Crystal record: Hf4VN5 (R-3m)

Hf4VN5 was derived from Ti4VN5 (R-3m; itself made from TiN by substitution) by replacing Ti by Hf.

Method
The geometry is from PBEsol (VASP, 520 eV cutoff) under symmetry constraints. Values from the machine-learned potential PET-OMat-S follow a separate relaxation.

Computing times, on virtual CPUs of a shared AMD EPYC server
Method | k-points | One run
PBEsol (VASP) | 11×11×11 | 2.6 min on 6 CPUs
TPSS (VASP) | 11×11×11 | 6.1 min on 6 CPUs
PET-OMat-S | n/a | under 1 s on 1 CPU
One run is the wall time to compute the 10-atom cell from scratch, at fixed geometry with those k-points, plus any analysis of its bands, orbitals and charges, which differs between methods.

The density of states is a broadened average over interpolated bands, and can be 20% or more from the value at the Fermi level itself.

Structure
Trigonal, R-3m (No. 166, hexagonal axes), with a = 3.139 Å, c = 37.889 Å
N 6c (0, 0, 0.0971), 3b (0, 0, 1/2), 6c (0, 0, 0.3034)
Hf 6c (0, 0, 0.3956), 6c (0, 0, 0.2009)
V 3a (0, 0, 0)

Properties
Formation energy (eV/atom): PBEsol gives −1.799, PET-OMat-S gives −1.641
Volume per atom (Å³): PBEsol gives 10.78, PET-OMat-S gives 11.15
Bulk modulus (GPa): PET-OMat-S gives 245
Density of states at E_F (states/eV per atom): PBEsol gives 0.41

It has no band gap in PBEsol, and the states at the Fermi level are mainly V d and Hf d.

Stability
At 0 K, PET-OMat-S finds no imaginary vibration in a supercell of 40 atoms.